Relaxed structures: Hf3Zr2C2N3

One point defect at a time was put into Hf3Zr2C2N3: C vacancy (next to 5 Hf and 1 Zr); N vacancy (site 3 of 3). The perfect cell has 50 atoms. Its lattice was held, and the atoms relaxed.

A neutral C vacancy (next to 5 Hf and 1 Zr) in Hf3Zr2C2N3 (I4mm), 50-atom cell, relaxed in r2SCAN:
{"group": "I4", "cell": {"a": 7.267, "c": 22.996}, "sites": [["C", "2a", 0, 0, 0.6997], ["C", "8c", 0.0988, 0.3015, 0.9988], ["C", "8c", 0.1003, 0.2998, 0.2006], ["Hf", "2a", 0, 0, 0.0001], ["Hf", "2a", 0, 0, 0.2005], ["Hf", "2a", 0, 0, 0.3976], ["Hf", "8c", 0.1007, 0.3006, 0.6995], ["Hf", "8c", 0.1014, 0.3013, 0.901], ["Hf", "8c", 0.1057, 0.3081, 0.4998], ["N", "2a", 0, 0, 0.1004], ["N", "2a", 0, 0, 0.3008], ["N", "2a", 0, 0, 0.8995], ["N", "8c", 0.0994, 0.2996, 0.5998], ["N", "8c", 0.0999, 0.3009, 0.4002], ["N", "8c", 0.1001, 0.2991, 0.801], ["Zr", "2a", 0, 0, 0.6028], ["Zr", "2a", 0, 0, 0.7985], ["Zr", "8c", 0.1001, 0.2999, 0.3], ["Zr", "8c", 0.1006, 0.3, 0.0996]]}

A neutral C vacancy (next to 5 Hf and 1 Zr) in Hf3Zr2C2N3 (I4mm), 50-atom cell, relaxed in PBEsol:
{"group": "I4", "cell": {"a": 7.219, "c": 22.84}, "sites": [["C", "2a", 0, 0, 0.6997], ["C", "8c", 0.0988, 0.3017, 0.999], ["C", "8c", 0.1002, 0.2998, 0.2006], ["Hf", "2a", 0, 0, 0.0001], ["Hf", "2a", 0, 0, 0.2005], ["Hf", "2a", 0, 0, 0.3971], ["Hf", "8c", 0.1007, 0.3006, 0.6996], ["Hf", "8c", 0.1011, 0.301, 0.9006], ["Hf", "8c", 0.1055, 0.3079, 0.4998], ["N", "2a", 0, 0, 0.1004], ["N", "2a", 0, 0, 0.3007], ["N", "2a", 0, 0, 0.8996], ["N", "8c", 0.0993, 0.2993, 0.5997], ["N", "8c", 0.0997, 0.3001, 0.4004], ["N", "8c", 0.1002, 0.2993, 0.8007], ["Zr", "2a", 0, 0, 0.6028], ["Zr", "2a", 0, 0, 0.7988], ["Zr", "8c", 0.1005, 0.3004, 0.3002], ["Zr", "8c", 0.1007, 0.3, 0.0996]]}

A neutral N vacancy (site 3 of 3) in Hf3Zr2C2N3 (I4mm), 50-atom cell, relaxed in r2SCAN:
{"group": "I4", "cell": {"a": 7.267, "c": 22.996}, "sites": [["C", "2a", 0, 0, 0.2986], ["C", "2a", 0, 0, 0.5], ["C", "8c", 0.0994, 0.2995, 0.0002], ["C", "8c", 0.1002, 0.2995, 0.7986], ["Hf", "2a", 0, 0, 0.2023], ["Hf", "2a", 0, 0, 0.8002], ["Hf", "2a", 0, 0, 0.9956], ["Hf", "8c", 0.1007, 0.3004, 0.2995], ["Hf", "8c", 0.101, 0.3006, 0.5004], ["Hf", "8c", 0.1024, 0.3019, 0.7003], ["N", "2a", 0, 0, 0.7008], ["N", "2a", 0, 0, 0.8999], ["N", "8c", 0.0997, 0.3001, 0.6008], ["N", "8c", 0.1006, 0.3012, 0.2011], ["N", "8c", 0.1007, 0.3003, 0.3996], ["Zr", "2a", 0, 0, 0.3999], ["Zr", "2a", 0, 0, 0.5995], ["Zr", "8c", 0.1022, 0.3024, 0.9001], ["Zr", "8c", 0.1048, 0.3082, 0.0999]]}

A neutral N vacancy (site 3 of 3) in Hf3Zr2C2N3 (I4mm), 50-atom cell, relaxed in PBEsol:
{"group": "I4", "cell": {"a": 7.219, "c": 22.84}, "sites": [["C", "2a", 0, 0, 0.2987], ["C", "2a", 0, 0, 0.5], ["C", "8c", 0.0993, 0.2993, 0.0003], ["C", "8c", 0.1002, 0.2996, 0.7988], ["Hf", "2a", 0, 0, 0.2025], ["Hf", "2a", 0, 0, 0.8002], ["Hf", "2a", 0, 0, 0.9957], ["Hf", "8c", 0.1008, 0.3006, 0.2996], ["Hf", "8c", 0.1011, 0.3005, 0.5003], ["Hf", "8c", 0.1024, 0.3017, 0.7002], ["N", "2a", 0, 0, 0.7008], ["N", "2a", 0, 0, 0.9001], ["N", "8c", 0.1001, 0.3006, 0.6006], ["N", "8c", 0.1003, 0.3003, 0.2008], ["N", "8c", 0.1005, 0.3002, 0.3997], ["Zr", "2a", 0, 0, 0.3999], ["Zr", "2a", 0, 0, 0.5998], ["Zr", "8c", 0.102, 0.3023, 0.9], ["Zr", "8c", 0.1055, 0.3092, 0.1001]]}
